Relaxed structures: Ti2VN3

Films of Ti2VN3 with (010) faces were cut to different thicknesses. Each has the bulk's composition, and bare surfaces. Indices refer to the conventional cell of the ordered crystal (P21/m). On the cubic axes of the simpler crystal in which Ti and V aren't told apart, (010) is of the type {110}. The in-plane lattice was held at the bulk's, and all atoms relaxed.

The (010) surface of Ti2VN3 (P21/m), 4.4 Å film, relaxed in PBEsol (Quantum ESPRESSO):
18
Lattice="7.2068 -0.0007 0 -0.0126 5.0957 0 0 0 15.9446" pbc="T T F"
N 5.987 0.416 6.521
N 1.238 2.056 6.516
N 3.572 3.883 6.518
Ti 4.797 2.164 6.62
Ti 7.159 3.82 6.613
V 2.452 0.381 6.774
Ti 0.03 1.249 7.972
N 3.652 1.306 7.972
Ti 2.366 2.952 7.972
N 5.988 2.982 7.972
N 1.153 4.626 7.972
V 4.783 4.718 7.972
V 2.452 0.381 9.171
Ti 4.797 2.164 9.324
Ti 7.159 3.82 9.332
N 5.987 0.416 9.423
N 1.238 2.056 9.428
N 3.572 3.883 9.427

The (010) surface of Ti2VN3 (P21/m), 5.9 Å film, relaxed in PBEsol (Quantum ESPRESSO):
24
Lattice="7.2068 -0.0007 0 -0.0126 5.0957 0 0 0 17.4169" pbc="T T F"
N 5.988 0.406 6.511
N 1.227 2.078 6.519
N 3.57 3.869 6.493
Ti 7.189 3.812 6.636
Ti 4.762 2.154 6.65
V 2.453 0.381 6.805
Ti 7.201 1.254 7.869
Ti 2.393 2.959 7.871
N 5.982 2.99 7.938
V 4.778 4.689 7.851
N 3.632 1.28 7.978
N 1.174 4.646 7.959
N 3.562 3.815 9.439
N 6.02 0.449 9.457
N 1.212 2.105 9.479
Ti 4.802 2.136 9.546
Ti -0.007 3.841 9.548
V 2.416 0.406 9.566
V 4.741 4.714 10.612
Ti 0.005 1.283 10.781
Ti 2.432 2.941 10.767
N 3.624 1.226 10.924
N 5.967 3.017 10.898
N 1.206 4.689 10.906

The (010) surface of Ti2VN3 (P21/m), 7.4 Å film, relaxed in PBEsol (Quantum ESPRESSO):
30
Lattice="7.2068 -0.0007 0 -0.0126 5.0957 0 0 0 18.8892" pbc="T T F"
N 5.993 0.417 6.522
N 1.233 2.091 6.52
N 3.568 3.859 6.485
Ti 4.759 2.165 6.641
Ti 7.185 3.793 6.635
V 2.453 0.382 6.789
V 4.755 4.702 7.786
Ti 0.019 1.243 7.854
Ti 2.379 2.965 7.881
N 3.62 1.276 7.983
N 5.984 2.986 7.953
N 1.184 4.653 7.954
V 2.464 0.417 9.445
N 5.98 0.418 9.445
N 1.218 2.105 9.445
Ti 4.825 2.135 9.445
Ti 7.173 3.842 9.445
N 3.626 3.862 9.445
N 3.62 1.276 10.906
N 5.984 2.986 10.936
N 1.184 4.653 10.936
Ti 0.019 1.243 11.036
Ti 2.379 2.965 11.008
V 4.755 4.702 11.103
V 2.453 0.382 12.1
Ti 4.759 2.165 12.248
Ti 7.185 3.793 12.255
N 5.993 0.417 12.367
N 1.233 2.091 12.369
N 3.568 3.859 12.405

The (010) surface of Ti2VN3 (P21/m), 8.8 Å film, relaxed in PBEsol (Quantum ESPRESSO):
36
Lattice="7.2068 -0.0007 0 -0.0126 5.0957 0 0 0 20.3615" pbc="T T F"
N 5.974 0.417 6.531
N 1.236 2.075 6.528
N 3.568 3.875 6.512
Ti 4.779 2.159 6.648
Ti 7.17 3.801 6.635
V 2.441 0.394 6.809
Ti 0.024 1.236 7.885
Ti 2.372 2.983 7.903
N 1.16 4.639 7.939
V 4.747 4.709 7.857
N 3.624 1.3 7.965
N 5.977 2.981 7.96
V 2.428 0.399 9.374
Ti 4.805 2.117 9.445
Ti 7.16 3.837 9.425
N 5.973 0.412 9.472
N 1.202 2.111 9.451
N 3.619 3.851 9.471
N 3.575 1.244 10.891
Ti 0.034 1.258 10.937
Ti 2.39 2.978 10.916
N 5.993 2.984 10.91
N 1.221 4.683 10.889
V 4.767 4.696 10.987
N 6.034 0.456 12.423
N 1.217 2.114 12.402
N 3.57 3.795 12.397
V 2.447 0.386 12.505
Ti 4.822 2.112 12.459
Ti 7.17 3.859 12.477
V 4.753 4.701 13.552
Ti 0.024 1.294 13.726
Ti 2.416 2.936 13.713
N 3.626 1.22 13.85
N 5.959 3.02 13.833
N 1.22 4.678 13.83
